Relaxed structures: Na4MoN2O2

In Na4MoN2O2, one O atom in 8 (4-fold site) was replaced by F or Cl. All runs used one cell of 36 atoms, in which the atoms and the lattice relaxed.

F substituting for O (4-fold site) in Na4MoN2O2 (P-1), 1 in 8, spin-polarized, relaxed in HSE06:
36
Lattice="-3.7423 5.5117 -0.0264 3.0695 -0.0469 -8.5219 -7.9148 -5.4564 0.0895" pbc="T T T"
Na -6.563 1.313 -8.362
Na -0.684 1.292 -8.397
O 1.56 0.851 -8.095
O -4.354 0.848 -8.029
O -4.152 -2.837 -6.884
Na -2.177 -1.552 -6.923
O -2.107 2.605 -6.908
Na -8.08 -1.604 -6.783
Mo -3.555 1.506 -6.477
Mo -5.582 -3.953 -6.442
N -6.724 -3.007 -5.459
N -4.688 2.476 -5.513
N -8.693 0.244 -5.446
N -2.93 0.195 -5.447
Na -2.679 4.164 -5.167
Na -4.75 -1.342 -5.011
Na -0.887 1.409 -4.804
Na -6.7 1.428 -4.681
Na -1.906 -1.414 -3.781
Na -7.711 -1.375 -3.707
Na -5.908 -4.133 -3.398
Na -3.858 1.385 -3.421
N 0.111 -0.218 -3.156
N -1.85 2.988 -3.138
N -5.678 -0.193 -2.988
N -3.928 -2.483 -2.934
Mo -2.927 4.01 -2.181
Mo -5.062 -1.516 -1.963
Na -0.619 1.537 -1.653
O -6.517 -2.617 -1.522
Na -6.382 1.587 -1.504
O -4.313 2.935 -1.422
O -4.261 -0.864 -0.417
Na -7.855 -1.279 -0.054
Na -2.005 -1.298 -0.095
F -10.16 -0.937 -0.096

F substituting for O (4-fold site) in Na4MoN2O2 (P-1), 1 in 8, spin-polarized, relaxed in PBEsol:
36
Lattice="-3.7416 5.5072 -0.0171 3.0626 -0.0656 -8.5017 -7.8943 -5.4388 0.0782" pbc="T T T"
Na -6.555 1.302 -8.358
Na -0.688 1.28 -8.361
O 1.547 0.829 -8.082
O -4.353 0.832 -8.011
O -4.125 -2.836 -6.877
Na -2.163 -1.55 -6.903
O -2.087 2.599 -6.899
Na -8.049 -1.59 -6.748
Mo -3.542 1.501 -6.465
Mo -5.564 -3.95 -6.439
N -4.677 2.487 -5.486
N -6.71 -2.994 -5.437
N -8.676 0.231 -5.418
N -2.913 0.18 -5.418
Na -2.691 4.155 -5.15
Na -4.749 -1.34 -5.004
Na -0.881 1.398 -4.799
Na -6.685 1.424 -4.682
Na -1.904 -1.42 -3.77
Na -7.701 -1.363 -3.673
Na -5.873 -4.131 -3.391
Na -3.844 1.37 -3.419
N 0.109 -0.227 -3.158
N -1.871 2.961 -3.138
N -5.665 -0.175 -3.001
N -3.91 -2.488 -2.938
Mo -2.926 4 -2.154
Mo -5.054 -1.508 -1.958
Na -0.628 1.523 -1.652
O -6.523 -2.606 -1.533
Na -6.4 1.564 -1.509
O -4.316 2.935 -1.418
O -4.25 -0.845 -0.409
Na -7.845 -1.268 -0.072
Na -2.008 -1.295 -0.099
F -10.152 -0.935 -0.102

F substituting for O (4-fold site) in Na4MoN2O2 (P-1), 1 in 8, spin-polarized, relaxed in r2SCAN:
36
Lattice="-3.738 5.5007 -0.0105 3.086 -0.0578 -8.4828 -7.9064 -5.4455 0.1004" pbc="T T T"
Na -6.549 1.286 -8.303
Na -0.658 1.288 -8.333
O 1.581 0.833 -8.08
O -4.34 0.825 -7.992
Na -2.164 -1.552 -6.882
O -2.075 2.597 -6.868
O -4.116 -2.832 -6.833
Na -8.064 -1.603 -6.716
Mo -5.558 -3.953 -6.402
Mo -3.536 1.495 -6.436
N -4.669 2.478 -5.46
N -6.709 -3.002 -5.409
N -8.668 0.226 -5.377
N -2.908 0.179 -5.392
Na -2.678 4.152 -5.141
Na -4.742 -1.34 -4.984
Na -0.873 1.397 -4.792
Na -6.679 1.426 -4.647
Na -7.694 -1.382 -3.654
Na -1.891 -1.422 -3.745
Na -5.877 -4.131 -3.356
Na -3.834 1.373 -3.382
N 0.119 -0.215 -3.156
N -1.849 2.966 -3.129
N -5.665 -0.183 -2.976
N -3.909 -2.486 -2.914
Mo -2.906 4.005 -2.15
Mo -5.053 -1.512 -1.936
Na -0.61 1.528 -1.651
O -6.524 -2.618 -1.511
Na -6.369 1.572 -1.476
O -4.307 2.925 -1.409
O -4.253 -0.846 -0.381
Na -7.865 -1.283 -0.055
Na -2.006 -1.297 -0.103
F -10.153 -0.94 -0.041

Cl substituting for O (4-fold site) in Na4MoN2O2 (P-1), 1 in 8, spin-polarized, relaxed in HSE06:
36
Lattice="-3.7593 5.5399 -0.0152 3.024 -0.105 -8.6643 -7.9785 -5.5038 -0.0159" pbc="T T T"
Na -0.766 1.259 -8.625
Na -2.713 -3.986 -8.436
O -4.313 0.84 -8.234
O 1.456 0.811 -8.106
O -4.232 -2.906 -7.033
Na -2.173 -1.534 -7.038
O -2.152 2.589 -7.026
Na -8.262 -1.745 -6.676
Mo -5.678 -4.028 -6.592
Mo -3.596 1.475 -6.639
N -4.782 2.421 -5.71
N -6.783 -3.084 -5.568
N -3.003 0.15 -5.605
N -8.808 0.209 -5.571
Na -2.779 4.175 -5.321
Na -4.845 -1.413 -5.163
Na -0.945 1.345 -4.874
Na -6.804 1.38 -4.842
Na -2.008 -1.482 -3.914
Na -7.813 -1.455 -3.761
Na -3.948 1.309 -3.586
Na -6.018 -4.22 -3.542
N 0.01 -0.279 -3.322
N -1.931 2.911 -3.299
N -4.012 -2.546 -3.078
N -5.752 -0.249 -3.108
Mo -3.064 3.924 -2.386
Mo -5.121 -1.571 -2.092
O -6.584 -2.661 -1.634
Na -0.625 1.516 -1.626
Na -6.425 1.587 -1.642
O -4.454 2.85 -1.597
O -4.317 -0.945 -0.524
Cl -10.246 -0.854 -0.158
Na -1.97 -1.314 -0.128
Na -7.633 -1.257 -0.045

Cl substituting for O (4-fold site) in Na4MoN2O2 (P-1), 1 in 8, spin-polarized, relaxed in PBEsol:
36
Lattice="-3.7491 5.5378 0.0152 3.0348 -0.1395 -8.651 -7.932 -5.4849 -0.0118" pbc="T T T"
Na -0.751 1.22 -8.581
Na -2.641 -3.957 -8.398
O -4.268 0.772 -8.205
O 1.449 0.801 -8.096
O -4.184 -2.893 -7.019
Na -2.17 -1.52 -7.025
O -2.103 2.558 -7.011
Mo -5.62 -4.032 -6.576
Na -8.178 -1.754 -6.616
Mo -3.556 1.448 -6.617
N -4.755 2.416 -5.691
N -6.723 -3.088 -5.519
N -2.961 0.129 -5.549
N -8.735 0.185 -5.521
Na -2.759 4.141 -5.295
Na -4.818 -1.417 -5.136
Na -0.908 1.313 -4.87
Na -6.749 1.364 -4.802
Na -1.976 -1.503 -3.901
Na -7.767 -1.455 -3.703
Na -3.896 1.288 -3.569
Na -5.929 -4.227 -3.518
N 0.058 -0.313 -3.346
N -1.923 2.847 -3.283
N -3.971 -2.556 -3.064
N -5.707 -0.228 -3.096
Mo -3.016 3.903 -2.344
Mo -5.084 -1.565 -2.065
O -6.562 -2.648 -1.619
Na -0.595 1.461 -1.619
Na -6.402 1.566 -1.615
O -4.419 2.853 -1.575
O -4.267 -0.936 -0.497
Na -7.713 -1.261 -0.084
Na -1.941 -1.299 -0.123
Cl -10.345 -0.709 -0.124

Cl substituting for O (4-fold site) in Na4MoN2O2 (P-1), 1 in 8, spin-polarized, relaxed in r2SCAN:
36
Lattice="-3.7473 5.5318 0.0226 3.0515 -0.1387 -8.6313 -7.9561 -5.4978 -0.0042" pbc="T T T"
Na -0.743 1.211 -8.556
Na -2.633 -3.955 -8.361
O -4.254 0.761 -8.19
O 1.461 0.798 -8.08
O -4.188 -2.901 -6.988
Na -2.187 -1.534 -7.008
O -2.095 2.553 -6.981
Na -8.208 -1.769 -6.589
Mo -3.553 1.438 -6.592
Mo -5.634 -4.041 -6.546
N -4.757 2.4 -5.674
N -6.735 -3.095 -5.498
N -2.96 0.122 -5.527
N -8.751 0.174 -5.483
Na -2.756 4.138 -5.289
Na -4.821 -1.422 -5.128
Na -0.906 1.313 -4.862
Na -6.76 1.359 -4.781
Na -1.97 -1.512 -3.88
Na -7.773 -1.484 -3.693
Na -5.954 -4.235 -3.493
Na -3.9 1.284 -3.539
N 0.062 -0.308 -3.341
N -1.908 2.844 -3.274
N -3.982 -2.563 -3.056
N -5.719 -0.242 -3.082
Mo -3.008 3.896 -2.342
Mo -5.094 -1.577 -2.058
O -6.577 -2.667 -1.615
Na -0.581 1.456 -1.607
Na -6.393 1.563 -1.599
O -4.427 2.835 -1.574
O -4.283 -0.954 -0.479
Na -7.717 -1.276 -0.076
Na -1.946 -1.306 -0.128
Cl -10.338 -0.719 -0.085
